Relaxed structures: InGaSSe

A uniaxial stress strained a sheet of InGaSSe along a shortest lattice vector. Positive strain is tensile. The atoms and the rest of the lattice relaxed, so that the only stress is the imposed one.

A sheet of InGaSSe, -1% uniaxial strain along a shortest lattice vector, relaxed in PBE (GPAW):
4
Lattice="3.8077 0 0 -1.9039 3.3395 0 0 0 18.0269" pbc="T T F"
S 0 2.222 6.483
Ga 0 0 7.496
In 0 0.008 10.139
Se 0 2.222 11.543

A sheet of InGaSSe, +1% uniaxial strain along a shortest lattice vector, relaxed in PBE (GPAW):
4
Lattice="3.8847 0 0 -1.9423 3.322 0 0 0 18.0269" pbc="T T F"
S 0 2.219 6.496
Ga -1.942 3.322 7.495
In 1.942 3.314 10.14
Se 0 2.219 11.528

A sheet of InGaSSe, +2% uniaxial strain along a shortest lattice vector, relaxed in PBE (GPAW):
4
Lattice="3.9231 0 0 -1.9616 3.3134 0 0 0 18.0269" pbc="T T F"
S 0 2.217 6.503
Ga 1.962 3.312 7.496
In 1.962 3.298 10.14
Se 0 2.218 11.521

A sheet of InGaSSe, +2% uniaxial strain along a shortest lattice vector, other dimensions held, relaxed in PBE (GPAW):
4
Lattice="3.9231 0 0 -1.9616 3.3309 0 0 0 18.0269" pbc="T T F"
S 0 2.227 6.508
Ga 0 0 7.495
In 1.962 3.318 10.141
Se 0 2.227 11.516
